Relaxed structures: MoSSe

Superlattices of MoSSe and MoTeSe were built with (0001) interfaces. Each has n planes of S and then n of Te, and n was varied. Indices refer to the conventional cell of the ordered crystal (R3m). Each stands free: its atoms and lattice relaxed, so the two kinds of layer share one in-plane lattice. The two pure crystals are given unstrained, in the same structure.

Mo2TeSSe2 (R3m), 1 + 1 superlattice, relaxed in PBE+D3(BJ) (VASP):
{"group": "R3m", "cell": {"a": 3.302, "c": 38.305}, "sites": [["Mo", "3a", 0, 0, 0.0053], ["Mo", "3a", 0, 0, 0.4951], ["S", "3a", 0, 0, 0.1226], ["Se", "3a", 0, 0, 0.2057], ["Se", "3a", 0, 0, 0.7151], ["Te", "3a", 0, 0, 0.6222]]}

Mo2TeSSe2 (R3m), 1 + 1 superlattice, relaxed in optB88-vdW (CP2K):
{"group": "R3m", "cell": {"a": 3.389, "c": 39.919}, "sites": [["Mo", "3a", 0, 0, 0.5052], ["Mo", "3a", 0, 0, 0.9944], ["S", "3a", 0, 0, 0.8763], ["Se", "3a", 0, 0, 0.2861], ["Se", "3a", 0, 0, 0.7962], ["Te", "3a", 0, 0, 0.3758]]}

Mo2TeSSe2 (R3m), 2 + 2 superlattice, relaxed in PBE+D3(BJ) (VASP):
{"group": "R3m", "cell": {"a": 3.304, "c": 76.442}, "sites": [["Mo", "3a", 0, 0, 0.2504], ["Mo", "3a", 0, 0, 0.5047], ["Mo", "3a", 0, 0, 0.7495], ["Mo", "3a", 0, 0, 0.9949], ["S", "3a", 0, 0, 0.191], ["S", "3a", 0, 0, 0.9366], ["Se", "3a", 0, 0, 0.1494], ["Se", "3a", 0, 0, 0.3946], ["Se", "3a", 0, 0, 0.64], ["Se", "3a", 0, 0, 0.8951], ["Te", "3a", 0, 0, 0.4411], ["Te", "3a", 0, 0, 0.6866]]}

Mo2TeSSe2 (R3m), 2 + 2 superlattice, relaxed in optB88-vdW (CP2K):
{"group": "R3m", "cell": {"a": 3.391, "c": 79.754}, "sites": [["Mo", "3a", 0, 0, 0.2503], ["Mo", "3a", 0, 0, 0.5051], ["Mo", "3a", 0, 0, 0.7496], ["Mo", "3a", 0, 0, 0.9946], ["S", "3a", 0, 0, 0.1906], ["S", "3a", 0, 0, 0.9358], ["Se", "3a", 0, 0, 0.1506], ["Se", "3a", 0, 0, 0.3954], ["Se", "3a", 0, 0, 0.6405], ["Se", "3a", 0, 0, 0.8958], ["Te", "3a", 0, 0, 0.4403], ["Te", "3a", 0, 0, 0.6853]]}

MoTeSe (R3m), relaxed in optB88-vdW (CP2K):
{"group": "R3m", "cell": {"a": 3.502, "c": 20.603}, "sites": [["Mo", "3a", 0, 0, 0.9961], ["Se", "3a", 0, 0, 0.584], ["Te", "3a", 0, 0, 0.7539]]}
